Relaxed structures: NaFeMnO4

A uniaxial stress strained NaFeMnO4 along [001]. Positive strain is tensile. The atoms and the rest of the lattice relaxed, so that the only stress is the imposed one.

NaFeMnO4 (Imma), spin-polarized, relaxed in PBE (VASP):
{"group": "Imma", "cell": {"a": 5.934, "b": 6.115, "c": 8.779}, "sites": [["Fe", "4a", 0, 0, 0], ["Mn", "4d", 0.25, 0.25, 0.75], ["Na", "4e", 0, 0.25, 0.3766], ["O", "8h", 0, 0.0456, 0.7611], ["O", "8i", 0.2194, 0.25, 0.9684]]}

NaFeMnO4 (Imma), spin-polarized, relaxed in LAK (VASP):
{"group": "Imma", "cell": {"a": 5.928, "b": 6.118, "c": 8.682}, "sites": [["Fe", "4a", 0, 0, 0], ["Mn", "4d", 0.25, 0.25, 0.75], ["Na", "4e", 0, 0.25, 0.3752], ["O", "8h", 0, 0.044, 0.7618], ["O", "8i", 0.2215, 0.25, 0.9705]]}

NaFeMnO4 (Imma), -1.5% uniaxial strain along [001], spin-polarized, relaxed in PBE (VASP):
{"group": "Imma", "cell": {"a": 5.961, "b": 6.164, "c": 8.647}, "sites": [["Fe", "4a", 0, 0, 0], ["Mn", "4d", 0.25, 0.25, 0.75], ["Na", "4e", 0, 0.25, 0.3752], ["O", "8h", 0, 0.0477, 0.7595], ["O", "8i", 0.2176, 0.25, 0.9708]]}

NaFeMnO4 (Imma), -0.75% uniaxial strain along [001], spin-polarized, relaxed in PBE (VASP):
{"group": "Imma", "cell": {"a": 5.948, "b": 6.14, "c": 8.713}, "sites": [["Fe", "4a", 0, 0, 0], ["Mn", "4d", 0.25, 0.25, 0.75], ["Na", "4e", 0, 0.25, 0.3759], ["O", "8h", 0, 0.0466, 0.7603], ["O", "8i", 0.2185, 0.25, 0.9696]]}

NaFeMnO4 (Imma), +0.75% uniaxial strain along [001], spin-polarized, relaxed in PBE (VASP):
{"group": "Imma", "cell": {"a": 5.922, "b": 6.09, "c": 8.845}, "sites": [["Fe", "4a", 0, 0, 0], ["Mn", "4d", 0.25, 0.25, 0.75], ["Na", "4e", 0, 0.25, 0.3774], ["O", "8h", 0, 0.0446, 0.7619], ["O", "8i", 0.2202, 0.25, 0.9671]]}

NaFeMnO4 (Imma), +1.5% uniaxial strain along [001], spin-polarized, relaxed in PBE (VASP):
{"group": "Imma", "cell": {"a": 5.91, "b": 6.062, "c": 8.911}, "sites": [["Fe", "4a", 0, 0, 0], ["Mn", "4d", 0.25, 0.25, 0.75], ["Na", "4e", 0, 0.25, 0.3782], ["O", "8h", 0, 0.0435, 0.7626], ["O", "8i", 0.221, 0.25, 0.9659]]}

NaFeMnO4 (Imma), +1.5% uniaxial strain along [001], other dimensions held, spin-polarized, relaxed in PBE (VASP):
{"group": "Imma", "cell": {"a": 5.934, "b": 6.115, "c": 8.911}, "sites": [["Fe", "4a", 0, 0, 0], ["Mn", "4d", 0.25, 0.25, 0.75], ["Na", "4e", 0, 0.25, 0.3776], ["O", "8h", 0, 0.045, 0.7622], ["O", "8i", 0.2201, 0.25, 0.9662]]}
